Relaxed structures: Pd2ZnIn

Films of Pd2ZnIn with (110) faces were cut to different thicknesses. Each has the bulk's composition, and bare surfaces. The in-plane lattice was held at the bulk's, and all atoms relaxed.

Pd2ZnIn (Fm-3m), relaxed in r2SCAN+D3(BJ) (our DFT code):
{"group": "Fm-3m", "cell": {"a": 6.278}, "sites": [["In", "4b", 0, 0, 0.5], ["Pd", "8c", 0.25, 0.25, 0.25], ["Zn", "4a", 0, 0, 0]]}

The (110) surface of Pd2ZnIn (Fm-3m), 4.4 Å film, relaxed in r2SCAN (our DFT code):
8
Lattice="4.4667 0 0 0 6.3168 0 0 0 15.2204" pbc="T T F"
In 2.233 0 6.222
Zn 2.233 3.158 6.562
Pd 0 1.645 6.654
Pd 0 4.671 6.654
Pd 2.233 1.513 8.567
Pd 2.233 4.804 8.567
Zn 0 0 8.658
In 0 3.158 8.998

The (110) surface of Pd2ZnIn (Fm-3m), 4.4 Å film, relaxed in PBEsol (VASP):
8
Lattice="4.4433 0 0 0 6.2837 0 0 0 15.2204" pbc="T T F"
In 2.222 0 6.224
Zn 2.222 3.142 6.541
Pd 0 1.634 6.666
Pd 0 4.649 6.666
Pd 2.222 1.508 8.555
Pd 2.222 4.776 8.555
Zn 0 0 8.679
In 0 3.142 8.996

The (110) surface of Pd2ZnIn (Fm-3m), 4.4 Å film, relaxed in LDA (our DFT code):
8
Lattice="4.3943 0 0 0 6.2144 0 0 0 15.2204" pbc="T T F"
In 2.197 0 6.237
Zn 2.197 3.107 6.555
Pd 0 1.619 6.679
Pd 0 4.595 6.679
Pd 2.197 1.488 8.541
Pd 2.197 4.726 8.541
Zn 0 0 8.665
In 0 3.107 8.984

The (110) surface of Pd2ZnIn (Fm-3m), 4.4 Å film, relaxed in r2SCAN+D3(BJ) (our DFT code):
8
Lattice="4.4395 0 0 0 6.2783 0 0 0 15.2204" pbc="T T F"
In 2.22 0 6.209
Zn 2.22 3.139 6.549
Pd 0 1.634 6.651
Pd 0 4.644 6.651
Pd 2.22 1.505 8.569
Pd 2.22 4.773 8.569
Zn 0 0 8.672
In 0 3.139 9.011

The (110) surface of Pd2ZnIn (Fm-3m), 6.7 Å film, relaxed in r2SCAN (our DFT code):
12
Lattice="4.4667 0 0 0 6.3168 0 0 0 17.4407" pbc="T T F"
In 2.233 0 6.257
Pd 0 1.556 6.625
Zn 2.233 3.158 6.556
Pd 0 4.761 6.625
Zn 0 0 8.72
Pd 2.233 1.496 8.72
In 0 3.158 8.72
Pd 2.233 4.821 8.72
Pd 0 1.556 10.816
Pd 0 4.761 10.816
Zn 2.233 3.158 10.884
In 2.233 0 11.184

The (110) surface of Pd2ZnIn (Fm-3m), 6.7 Å film, relaxed in PBEsol (VASP):
12
Lattice="4.4433 0 0 0 6.2837 0 0 0 17.4407" pbc="T T F"
In 2.222 0 6.271
Pd 0 1.548 6.633
Zn 2.222 3.142 6.553
Pd 0 4.735 6.633
Zn 0 0 8.72
Pd 2.222 1.489 8.72
In 0 3.142 8.72
Pd 2.222 4.795 8.72
Pd 0 1.548 10.808
Pd 0 4.735 10.808
Zn 2.222 3.142 10.888
In 2.222 0 11.17

The (110) surface of Pd2ZnIn (Fm-3m), 6.7 Å film, relaxed in LDA (our DFT code):
12
Lattice="4.3943 0 0 0 6.2144 0 0 0 17.4407" pbc="T T F"
In 2.197 0 6.29
Zn 2.197 3.107 6.583
Pd 0 1.53 6.66
Pd 0 4.684 6.66
Zn 0 0 8.72
Pd 2.197 1.469 8.72
In 0 3.107 8.72
Pd 2.197 4.745 8.72
Pd 0 1.53 10.781
Pd 0 4.684 10.781
Zn 2.197 3.107 10.858
In 2.197 0 11.151

The (110) surface of Pd2ZnIn (Fm-3m), 6.7 Å film, relaxed in r2SCAN+D3(BJ) (our DFT code):
12
Lattice="4.4395 0 0 0 6.2783 0 0 0 17.4407" pbc="T T F"
In 2.22 0 6.241
Zn 2.22 3.139 6.548
Pd 0 1.552 6.62
Pd 0 4.727 6.62
Zn 0 0 8.72
Pd 2.22 1.485 8.72
In 0 3.139 8.72
Pd 2.22 4.794 8.72
Pd 0 1.552 10.821
Pd 0 4.727 10.821
Zn 2.22 3.139 10.893
In 2.22 0 11.2

The (110) surface of Pd2ZnIn (Fm-3m), 8.9 Å film, relaxed in r2SCAN (our DFT code):
16
Lattice="4.4667 0 0 0 6.3168 0 0 0 19.6611" pbc="T T F"
In 2.233 0 6.201
Zn 2.233 3.158 6.54
Pd 0 1.541 6.613
Pd 0 4.776 6.613
Zn 0 0 8.73
Pd 2.233 1.528 8.723
In 0 3.158 8.713
Pd 2.233 4.789 8.723
In 2.233 0 10.948
Pd 0 1.63 10.939
Zn 2.233 3.158 10.931
Pd 0 4.687 10.939
Pd 2.233 1.617 13.048
Pd 2.233 4.699 13.048
Zn 0 0 13.121
In 0 3.158 13.46

The (110) surface of Pd2ZnIn (Fm-3m), 8.9 Å film, relaxed in PBEsol (VASP):
16
Lattice="4.4433 0 0 0 6.2837 0 0 0 19.6611" pbc="T T F"
In 2.222 0 6.226
Zn 2.222 3.142 6.54
Pd 0 1.534 6.632
Pd 0 4.75 6.632
Zn 0 0 8.743
Pd 2.222 1.522 8.723
In 0 3.142 8.724
Pd 2.222 4.762 8.723
In 2.222 0 10.937
Pd 0 1.62 10.938
Zn 2.222 3.142 10.918
Pd 0 4.664 10.938
Pd 2.222 1.608 13.03
Pd 2.222 4.675 13.03
Zn 0 0 13.121
In 0 3.142 13.435

The (110) surface of Pd2ZnIn (Fm-3m), 8.9 Å film, relaxed in LDA (our DFT code):
16
Lattice="4.3943 0 0 0 6.2144 0 0 0 19.6611" pbc="T T F"
In 2.197 0 6.261
Zn 2.197 3.107 6.578
Pd 0 1.516 6.673
Pd 0 4.698 6.673
Pd 2.197 1.504 8.731
In 0 3.107 8.739
Pd 2.197 4.71 8.731
Zn 0 0 8.759
In 2.197 0 10.922
Pd 0 1.603 10.93
Zn 2.197 3.107 10.902
Pd 0 4.611 10.93
Pd 2.197 1.591 12.989
Pd 2.197 4.623 12.989
Zn 0 0 13.083
In 0 3.107 13.4

The (110) surface of Pd2ZnIn (Fm-3m), 8.9 Å film, relaxed in r2SCAN+D3(BJ) (our DFT code):
16
Lattice="4.4395 0 0 0 6.2783 0 0 0 19.6611" pbc="T T F"
In 2.22 0 6.195
Zn 2.22 3.139 6.534
Pd 0 1.538 6.614
Pd 0 4.74 6.614
Zn 0 0 8.734
Pd 2.22 1.517 8.721
In 0 3.139 8.719
Pd 2.22 4.761 8.721
In 2.22 0 10.942
Pd 0 1.622 10.94
Zn 2.22 3.139 10.927
Pd 0 4.657 10.94
Pd 2.22 1.601 13.047
Pd 2.22 4.677 13.047
Zn 0 0 13.128
In 0 3.139 13.466

The (110) surface of Pd2ZnIn (Fm-3m), 11.1 Å film, relaxed in r2SCAN (our DFT code):
20
Lattice="4.4667 0 0 0 6.3168 0 0 0 21.8815" pbc="T T F"
In 2.233 0 6.235
Zn 2.233 3.158 6.533
Pd 0 1.559 6.616
Pd 0 4.757 6.616
Zn 0 0 8.722
Pd 2.233 1.538 8.696
In 0 3.158 8.747
Pd 2.233 4.779 8.696
In 2.233 0 10.941
Pd 0 1.576 10.941
Zn 2.233 3.158 10.941
Pd 0 4.74 10.941
In 0 3.158 13.134
Zn 0 0 13.16
Pd 2.233 1.538 13.186
Pd 2.233 4.779 13.186
Pd 0 1.559 15.266
Zn 2.233 3.158 15.349
Pd 0 4.757 15.266
In 2.233 0 15.647

The (110) surface of Pd2ZnIn (Fm-3m), 11.1 Å film, relaxed in PBEsol (VASP):
20
Lattice="4.4433 0 0 0 6.2837 0 0 0 21.8815" pbc="T T F"
In 2.222 0 6.257
Zn 2.222 3.142 6.541
Pd 0 1.551 6.64
Pd 0 4.733 6.64
Zn 0 0 8.738
Pd 2.222 1.529 8.705
Pd 2.222 4.755 8.705
In 0 3.142 8.76
In 2.222 0 10.941
Pd 0 1.567 10.941
Zn 2.222 3.142 10.941
Pd 0 4.717 10.941
Zn 0 0 13.144
In 0 3.142 13.121
Pd 2.222 1.529 13.177
Pd 2.222 4.755 13.177
Pd 0 1.551 15.242
Pd 0 4.733 15.242
Zn 2.222 3.142 15.34
In 2.222 0 15.625

The (110) surface of Pd2ZnIn (Fm-3m), 11.1 Å film, relaxed in LDA (our DFT code):
20
Lattice="4.3943 0 0 0 6.2144 0 0 0 21.8815" pbc="T T F"
In 2.197 0 6.304
Zn 2.197 3.107 6.591
Pd 0 1.535 6.691
Pd 0 4.68 6.691
Pd 2.197 1.51 8.728
Pd 2.197 4.704 8.728
Zn 0 0 8.76
In 0 3.107 8.787
In 2.197 0 10.941
Pd 0 1.548 10.941
Zn 2.197 3.107 10.941
Pd 0 4.666 10.941
Zn 0 0 13.121
In 0 3.107 13.095
Pd 2.197 1.51 13.153
Pd 2.197 4.704 13.153
Pd 0 1.535 15.19
Pd 0 4.68 15.19
Zn 2.197 3.107 15.29
In 2.197 0 15.578

The (110) surface of Pd2ZnIn (Fm-3m), 11.1 Å film, relaxed in r2SCAN+D3(BJ) (our DFT code):
20
Lattice="4.4395 0 0 0 6.2783 0 0 0 21.8815" pbc="T T F"
In 2.22 0 6.234
Zn 2.22 3.139 6.532
Pd 0 1.556 6.621
Pd 0 4.723 6.621
Zn 0 0 8.728
Pd 2.22 1.527 8.704
Pd 2.22 4.752 8.704
In 0 3.139 8.755
In 2.22 0 10.941
Pd 0 1.568 10.941
Zn 2.22 3.139 10.941
Pd 0 4.711 10.941
In 0 3.139 13.126
Zn 0 0 13.154
Pd 2.22 1.527 13.178
Pd 2.22 4.752 13.178
Pd 0 1.556 15.26
Zn 2.22 3.139 15.349
Pd 0 4.723 15.26
In 2.22 0 15.648
